Relaxed structures: Ta2WMo

In Ta2WMo, every Ta atom was replaced by Al or Nb. Each began in the structure of Ta2WMo, and the atoms and the lattice relaxed within its symmetry.

Ta2WMo (P4mm), relaxed in LDA (GPAW):
{"group": "P4mm", "cell": {"a": 3.164, "c": 6.415}, "sites": [["Mo", "1b", 0.5, 0.5, 0.7514], ["Ta", "1a", 0, 0, 0.0001], ["Ta", "1b", 0.5, 0.5, 0.2622], ["W", "1a", 0, 0, 0.5136]]}

Ta2WMo (P4mm), relaxed in SCAN (VASP):
{"group": "P4mm", "cell": {"a": 3.187, "c": 6.467}, "sites": [["Mo", "1b", 0.5, 0.5, 0.7508], ["Ta", "1a", 0, 0, 0.0006], ["Ta", "1b", 0.5, 0.5, 0.2624], ["W", "1a", 0, 0, 0.5135]]}

Ta2WMo (P4mm), relaxed in TM (VASP):
{"group": "P4mm", "cell": {"a": 3.2, "c": 6.524}, "sites": [["Mo", "1b", 0.5, 0.5, 0.7505], ["Ta", "1a", 0, 0, 0.9992], ["Ta", "1b", 0.5, 0.5, 0.2629], ["W", "1a", 0, 0, 0.5147]]}

Ta2WMo (P4mm), relaxed in HSEsol (our DFT code):
{"group": "P4mm", "cell": {"a": 3.172, "c": 6.497}, "sites": [["Mo", "1b", 0.5, 0.5, 0.7495], ["Ta", "1a", 0, 0, 0.9981], ["Ta", "1b", 0.5, 0.5, 0.2634], ["W", "1a", 0, 0, 0.5163]]}

Ta2WMo (P4mm), relaxed in HSE06 (our DFT code):
{"group": "P4mm", "cell": {"a": 3.19, "c": 6.561}, "sites": [["Mo", "1b", 0.5, 0.5, 0.7488], ["Ta", "1a", 0, 0, 0.9974], ["Ta", "1b", 0.5, 0.5, 0.2638], ["W", "1a", 0, 0, 0.5173]]}

Al2WMo (P4mm), relaxed in LDA (GPAW):
{"group": "P4mm", "cell": {"a": 3.196, "c": 5.796}, "sites": [["Al", "1a", 0, 0, 0.0052], ["Al", "1b", 0.5, 0.5, 0.257], ["Mo", "1b", 0.5, 0.5, 0.7495], ["W", "1a", 0, 0, 0.5156]]}

Al2WMo (P4mm), relaxed in HSEsol (our DFT code):
{"group": "P4mm", "cell": {"a": 3.208, "c": 5.821}, "sites": [["Al", "1a", 0, 0, 0.0036], ["Al", "1b", 0.5, 0.5, 0.2579], ["Mo", "1b", 0.5, 0.5, 0.7487], ["W", "1a", 0, 0, 0.5172]]}

Al2WMo (P4mm), relaxed in HSE06 (our DFT code):
{"group": "P4mm", "cell": {"a": 3.228, "c": 5.84}, "sites": [["Al", "1a", 0, 0, 0.004], ["Al", "1b", 0.5, 0.5, 0.2575], ["Mo", "1b", 0.5, 0.5, 0.7487], ["W", "1a", 0, 0, 0.5172]]}

Nb2WMo (P4mm), relaxed in PBEsol (our DFT code):
{"group": "P4mm", "cell": {"a": 3.193, "c": 6.431}, "sites": [["Mo", "1b", 0.5, 0.5, 0.7518], ["Nb", "1a", 0, 0, 0.0015], ["Nb", "1b", 0.5, 0.5, 0.2612], ["W", "1a", 0, 0, 0.5128]]}

Nb2WMo (P4mm), relaxed in LDA (GPAW):
{"group": "P4mm", "cell": {"a": 3.167, "c": 6.374}, "sites": [["Mo", "1b", 0.5, 0.5, 0.7521], ["Nb", "1a", 0, 0, 0.0018], ["Nb", "1b", 0.5, 0.5, 0.2609], ["W", "1a", 0, 0, 0.5124]]}

Nb2WMo (P4mm), relaxed in SCAN (VASP):
{"group": "P4mm", "cell": {"a": 3.203, "c": 6.454}, "sites": [["Mo", "1b", 0.5, 0.5, 0.7505], ["Nb", "1a", 0, 0, 0.0011], ["Nb", "1b", 0.5, 0.5, 0.2623], ["W", "1a", 0, 0, 0.5134]]}

Nb2WMo (P4mm), relaxed in TM (VASP):
{"group": "P4mm", "cell": {"a": 3.207, "c": 6.469}, "sites": [["Mo", "1b", 0.5, 0.5, 0.7516], ["Nb", "1a", 0, 0, 0.0012], ["Nb", "1b", 0.5, 0.5, 0.2614], ["W", "1a", 0, 0, 0.513]]}

Nb2WMo (P4mm), relaxed in HSEsol (our DFT code):
{"group": "P4mm", "cell": {"a": 3.18, "c": 6.426}, "sites": [["Mo", "1b", 0.5, 0.5, 0.7513], ["Nb", "1a", 0, 0, 0.0005], ["Nb", "1b", 0.5, 0.5, 0.2614], ["W", "1a", 0, 0, 0.514]]}

Nb2WMo (P4mm), relaxed in HSE06 (our DFT code):
{"group": "P4mm", "cell": {"a": 3.199, "c": 6.473}, "sites": [["Mo", "1b", 0.5, 0.5, 0.7511], ["Nb", "1a", 0, 0, 0.0003], ["Nb", "1b", 0.5, 0.5, 0.2617], ["W", "1a", 0, 0, 0.5143]]}
